Tetragonal Ca4GeTe5 from first principles

This crystal was built from Ca4GeSe5 (I4) by replacing Se by Te.

Method
Our DFT code relaxed the cell in PBEsol, with our DFT code's soft PAW datasets, plane waves to 420 eV, Gaussian smearing of 0.02 eV. A copy was also relaxed with the hybrid HSE06 (our DFT code).

Computing times, on virtual CPUs of a shared AMD EPYC server
Method | k-points | One run
PBEsol (our DFT code) | 5×5×5 | 62 s on 1 CPU
r2SCAN (our DFT code) | 5×5×5 | 96 s on 1 CPU
v2-sregTM (VASP) | 5×5×5 | not given
HSE06 (our DFT code) | 3×3×3 | 64 s on 2 CPUs
HISS+SOC (our DFT code) | 3×3×3 | 2.7 min on 6 CPUs
One run is the wall time to compute the 10-atom cell from scratch, at fixed geometry with those k-points, plus any analysis of its bands, orbitals and charges, which differs between methods. Semilocal runs correct the energies, forces and stresses of HSE06 (our DFT code) and HISS+SOC (our DFT code) for a coarse k-mesh, and a single run's time leaves them out.

Spin-orbit coupling is left out of the properties listed below, though the crystal holds Te. For the thermal conductivity, force constants were fitted to randomly displaced supercells, with k-meshes of their own, for the phonons' Boltzmann equation with three-phonon, four-phonon and isotope scattering. The crystal is perfect, ordered and at its 0 K volume, and conduction and scattering by electrons are left out. With PBEsol, half of about 90 measured crystals came within a fifth and nine in ten within a factor of 1.7, not counting the softest and most anharmonic, for which no value is given. Heat that tunnels between modes is added, by Wigner's formula. Where vibrations are sensitive to thermal motion, as here, PBEsol has typically come out a sixth too low. A learned potential lacks long-range dipole forces, and is typically 10 to 25% from DFT. The HSE06 k-mesh is coarse, which can put its gap about 0.05 eV off.

Structure
The crystal is tetragonal (I4). Its primitive cell in extended XYZ format, in Å:
10
Lattice="-4.9314 4.9314 3.1199 4.9314 -4.9314 3.1199 4.9314 4.9314 -3.1199" pbc="T T T"
Ca 2.969 0.967 -0.009
Ca 0.967 6.894 -0.009
Ca 1.963 3.964 3.111
Ca 3.964 -1.963 3.111
Ge 0 0 3.311
Te 0 0 6.134
Te 2.866 0.956 3.116
Te 5.888 2.065 -0.004
Te 2.065 3.975 -0.004
Te -0.956 2.866 3.116

Properties
Property | Method and value
Band gap (eV) | PBEsol gives 1.59, HSE06 gives 2.47
Formation energy (eV/atom) | PBEsol gives −1.319, HSE06 gives −1.458
Volume per atom (Å³) | PBEsol gives 30.35, HSE06 gives 31.68
Mean lattice thermal conductivity at 300 K (W/(m K)) | PBEsol gives 3.25

In PBEsol the gap is indirect; the valence edge is mainly Te p; the conduction edge is mainly Ca d.

Stability
At 0 K, PBEsol finds no imaginary vibration at the zone centre.